Relaxed structures: InMnVF6

A uniaxial stress strained InMnVF6 along [11-20]. Positive strain is tensile. The atoms and the rest of the lattice relaxed, so that the only stress is the imposed one.

InMnVF6 (P312), -1.2% uniaxial strain along [11-20], spin-polarized, relaxed in r2SCAN (VASP):
{"group": "C2", "cell": {"a": 5.436, "b": 9.62, "c": 5.731, "beta": 90.69}, "sites": [["F", "4c", 0.1235, 0.8223, 0.8115], ["F", "4c", 0.1708, 0.5278, 0.8096], ["F", "4c", 0.2077, 0.146, 0.8086], ["In", "2b", 0, 0.34, 0.5], ["Mn", "2a", 0, 0.9988, 0], ["V", "2a", 0, 0.6688, 0]]}

InMnVF6 (P312), -1.2% uniaxial strain along [11-20], spin-polarized, relaxed in PBEsol (Quantum ESPRESSO):
{"group": "C2", "cell": {"a": 5.413, "b": 9.586, "c": 5.681, "beta": 90.45}, "sites": [["F", "4c", 0.1223, 0.8227, 0.8108], ["F", "4c", 0.1699, 0.5262, 0.8115], ["F", "4c", 0.2053, 0.1483, 0.8107], ["In", "2b", 0, 0.3385, 0.5], ["Mn", "2a", 0, 0.9986, 0], ["V", "2a", 0, 0.6685, 0]]}

InMnVF6 (P312), -2.4% uniaxial strain along [11-20], spin-polarized, relaxed in r2SCAN (VASP):
{"group": "C2", "cell": {"a": 5.37, "b": 9.693, "c": 5.754, "beta": 91.19}, "sites": [["F", "4c", 0.1219, 0.822, 0.8113], ["F", "4c", 0.1676, 0.5286, 0.8096], ["F", "4c", 0.2024, 0.1465, 0.8102], ["In", "2b", 0, 0.3395, 0.5], ["Mn", "2a", 0, 0.9968, 0], ["V", "2a", 0, 0.6695, 0]]}

InMnVF6 (P312), -2.4% uniaxial strain along [11-20], spin-polarized, relaxed in PBEsol (Quantum ESPRESSO):
{"group": "C2", "cell": {"a": 5.348, "b": 9.651, "c": 5.702, "beta": 90.85}, "sites": [["F", "4c", 0.1213, 0.8224, 0.8109], ["F", "4c", 0.1673, 0.5269, 0.8115], ["F", "4c", 0.2011, 0.1484, 0.8113], ["In", "2b", 0, 0.3381, 0.5], ["Mn", "2a", 0, 0.9972, 0], ["V", "2a", 0, 0.6692, 0]]}

InMnVF6 (P312), -3.6% uniaxial strain along [11-20], spin-polarized, relaxed in r2SCAN (VASP):
{"group": "C2", "cell": {"a": 5.305, "b": 9.754, "c": 5.777, "beta": 91.55}, "sites": [["F", "4c", 0.1211, 0.8218, 0.8115], ["F", "4c", 0.1649, 0.5292, 0.8097], ["F", "4c", 0.1978, 0.1469, 0.8112], ["In", "2b", 0, 0.3385, 0.5], ["Mn", "2a", 0, 0.9956, 0], ["V", "2a", 0, 0.6702, 0]]}

InMnVF6 (P312), -3.6% uniaxial strain along [11-20], spin-polarized, relaxed in PBEsol (Quantum ESPRESSO):
{"group": "C2", "cell": {"a": 5.282, "b": 9.717, "c": 5.723, "beta": 91.27}, "sites": [["F", "4c", 0.12, 0.8222, 0.8108], ["F", "4c", 0.1646, 0.5277, 0.8114], ["F", "4c", 0.1967, 0.1485, 0.812], ["In", "2b", 0, 0.3376, 0.5], ["Mn", "2a", 0, 0.9957, 0], ["V", "2a", 0, 0.6699, 0]]}

InMnVF6 (P312), -3.6% uniaxial strain along [11-20], other dimensions held, spin-polarized, relaxed in r2SCAN (VASP):
{"group": "C2", "cell": {"a": 5.304, "b": 9.53, "c": 5.656, "beta": 90.0}, "sites": [["F", "4c", 0.1237, 0.1784, 0.1965], ["F", "4c", 0.1664, 0.4756, 0.1921], ["F", "4c", 0.1958, 0.8449, 0.1855], ["In", "2b", 0, 0.665, 0.5], ["Mn", "2a", 0, 0.0047, 0], ["V", "2a", 0, 0.3324, 0]]}

InMnVF6 (P312), -3.6% uniaxial strain along [11-20], other dimensions held, spin-polarized, relaxed in PBEsol (Quantum ESPRESSO):
{"group": "C2", "cell": {"a": 5.282, "b": 9.49, "c": 5.669, "beta": 90.0}, "sites": [["F", "4c", 0.1252, 0.1773, 0.1924], ["F", "4c", 0.1689, 0.4741, 0.1917], ["F", "4c", 0.1991, 0.8489, 0.1901], ["In", "2b", 0, 0.6652, 0.5], ["Mn", "2a", 0, 0.0027, 0], ["V", "2a", 0, 0.3317, 0]]}
